Computed properties of AgHgPSe4 (Pc)

AgHgPSe4 was modelled from AgHgPS4 (Pc) by replacing S by Se.

How was it computed?
Our DFT code relaxed the cell in r2SCAN, with our DFT code's soft PAW datasets, plane waves to 500 eV, Gaussian smearing of 0.02 eV. That geometry also served for the hybrid HSE06 (VASP). A copy was also relaxed with PBEsol (our DFT code).

Computing times, on virtual CPUs of a shared AMD EPYC server
Method | k-points | One run
r2SCAN (our DFT code) | 5×4×3 | 75 s on 2 CPUs
PBEsol (our DFT code) | 5×4×3 | 90 s on 1 CPU
r2SCAN+SOC (our DFT code) | 5×4×3 | 3 min on 6 CPUs
rMS-RPBEl (VASP) | 5×4×3 | not given
B3PW91 (VASP) | 3×2×2 | not given
HSE06 (VASP) | 3×2×2 | not given
One run is the wall time to compute the 14-atom cell from scratch, at fixed geometry with those k-points, plus any analysis of its bands, orbitals and charges, which differs between methods.

Spin-orbit coupling is left out of the properties listed below, though the crystal holds Hg. The formation energy's elemental references include orthorhombic P.

Where are the atoms?
data_AgHgPSe4
_symmetry_space_group_name_H-M 'Pc'
_symmetry_Int_Tables_number 7
_cell_length_a 6.578
_cell_length_b 6.748
_cell_length_c 10.275
_cell_angle_alpha 90
_cell_angle_beta 128.57
_cell_angle_gamma 90
loop_
_atom_site_label
_atom_site_fract_x
_atom_site_fract_y
_atom_site_fract_z
P1 0.5116 0.1802 0.5033
Se1 0.8837 0.692 0.2205
Se2 0.5688 0.1359 0.9698
Se3 0.3766 0.3554 0.2782
Se4 0.2174 0.2169 0.5453
Ag1 0.0023 0.1408 0.9998
Hg1 0.7634 0.312 0.2578

Ag has 4 Se at 2.67 to 2.75 Å; Hg has 4 Se at 2.66 to 2.78 Å; P has 4 Se at 2.21 to 2.24 Å.

What is known of its stability?
At 0 K, r2SCAN finds no imaginary vibration at the zone centre.

What does the calculation predict?
Property | r2SCAN | HSE06 | PBEsol
Band gap (eV) | 1.26 | 1.83 | 0.81
Formation energy (eV/atom) | −0.192 | n/a | −0.131
Volume per atom (Å³) | 25.48 | n/a | 24.05
Mean static permittivity | 14.4 | n/a | n/a
Bulk modulus (GPa) | n/a | n/a | 36
Harmonic-mean electron mass (m_e) | 0.163 | n/a | 0.103

In r2SCAN the gap is indirect; the valence edge is mainly Se p.